Relaxed structures: GaAl5As6

In GaAl5As6, one As atom in 12 (site 1 of 4) was replaced by C or P. All runs used one cell of 24 atoms, in which the atoms and the lattice relaxed.

C substituting for As (site 1 of 4) in GaAl5As6 (Pmm2), 1 in 12, relaxed in r2SCAN (VASP):
24
Lattice="-3.9332 -0.006 -5.5592 3.9332 -0.006 -5.5592 0 -11.903 -0.0127" pbc="T T T"
Al -0.011 -6.022 -11.074
Al -0.01 -1.941 -11.074
As 0.028 -11.802 -9.768
As 0.033 -8.066 -9.757
As 0.006 -3.982 -9.734
Al -1.967 -3.977 -8.314
Al 1.967 -3.974 -8.283
Ga 1.967 -11.529 -8.186
Al 1.967 -8.317 -8.177
C 1.967 -9.906 -6.97
As 1.967 -6.085 -6.987
As -1.967 -5.993 -6.957
As -1.967 -1.965 -6.954
As 1.967 -1.864 -6.982
As -1.967 -9.932 -6.902
Al 0.328 -9.923 -5.806
Al 3.606 -9.923 -5.806
Al 0.011 -6.016 -5.515
Al 0.01 -1.935 -5.515
As -0.028 -11.796 -4.209
As -0.033 -8.06 -4.198
As -0.006 -3.976 -4.174
Ga 1.967 -11.855 -2.804
Al 1.967 -7.985 -2.807

C substituting for As (site 1 of 4) in GaAl5As6 (Pmm2), 1 in 12, relaxed in PBE (VASP):
24
Lattice="-3.9729 -0.0079 -5.6117 3.9729 -0.0079 -5.6117 0 -12.0207 -0.0167" pbc="T T T"
Al -0.01 -6.087 -11.18
Al -0.008 -1.965 -11.18
As 0.034 -11.919 -9.872
As 0.036 -8.153 -9.851
As 0.008 -4.027 -9.825
Al -1.986 -4.02 -8.393
Al 1.986 -4.019 -8.359
Ga 1.986 -11.639 -8.26
Al 1.986 -8.406 -8.253
As 1.986 -6.153 -7.053
As -1.986 -10.029 -6.966
C 1.986 -10.003 -7.037
As -1.986 -6.057 -7.024
As -1.986 -1.988 -7.023
As 1.986 -1.887 -7.045
Al 0.337 -10.018 -5.868
Al 3.636 -10.018 -5.868
Al 0.01 -6.079 -5.568
Al 0.008 -1.957 -5.568
As -0.034 -11.911 -4.261
As -0.036 -8.145 -4.239
As -0.008 -4.019 -4.213
Ga 1.986 -11.966 -2.842
Al 1.986 -8.064 -2.839

P substituting for As (site 1 of 4) in GaAl5As6 (Pmm2), 1 in 12, relaxed in r2SCAN (VASP):
24
Lattice="-4.0034 -0.0004 -5.6509 4.0034 -0.0004 -5.6509 0 -12.0104 -0.0008" pbc="T T T"
Al 0.003 -6.014 -11.297
Al 0.004 -1.994 -11.295
As 0.002 -11.993 -9.893
As 0.003 -8.026 -9.891
As 0.001 -4.005 -9.888
Ga 2.002 -11.953 -8.453
Al 2.002 -8.069 -8.456
Al -2.002 -4.002 -8.475
Al 2.002 -4.003 -8.47
As -2.002 -10.006 -7.058
P 2.002 -10.008 -7.062
As -2.002 -6.009 -7.065
As 2.002 -6.03 -7.065
As -2.002 -1.999 -7.062
As 2.002 -1.981 -7.059
Al 0.044 -10.01 -5.688
Al 3.96 -10.01 -5.688
Al -0.003 -6.014 -5.646
Al -0.004 -1.994 -5.644
As -0.002 -11.992 -4.243
As -0.003 -8.026 -4.24
As -0.001 -4.004 -4.238
Ga 2.002 -12.003 -2.83
Al 2.002 -8.013 -2.832

P substituting for As (site 1 of 4) in GaAl5As6 (Pmm2), 1 in 12, relaxed in PBE (VASP):
24
Lattice="-4.0446 -0.0004 -5.7068 4.0446 -0.0004 -5.7068 0 -12.1337 -0.0008" pbc="T T T"
Al 0.002 -6.076 -11.407
Al 0.003 -2.018 -11.407
As 0 -12.114 -10
As 0.002 -8.109 -9.987
As 0 -4.047 -9.984
Al -2.022 -4.047 -8.556
Al 2.022 -4.047 -8.552
Ga 2.022 -12.07 -8.541
Al 2.022 -8.154 -8.537
As -2.022 -10.104 -7.125
P 2.022 -10.106 -7.132
As -2.022 -6.072 -7.131
As 2.022 -6.094 -7.133
As -2.022 -2.025 -7.128
As 2.022 -2.002 -7.13
Al 0.049 -10.108 -5.749
Al 3.995 -10.108 -5.749
Al -0.002 -6.076 -5.7
Al -0.003 -2.018 -5.7
As 0 -12.113 -4.293
As -0.002 -8.109 -4.281
As 0 -4.047 -4.277
Ga 2.022 -12.126 -2.857
Al 2.022 -8.094 -2.859
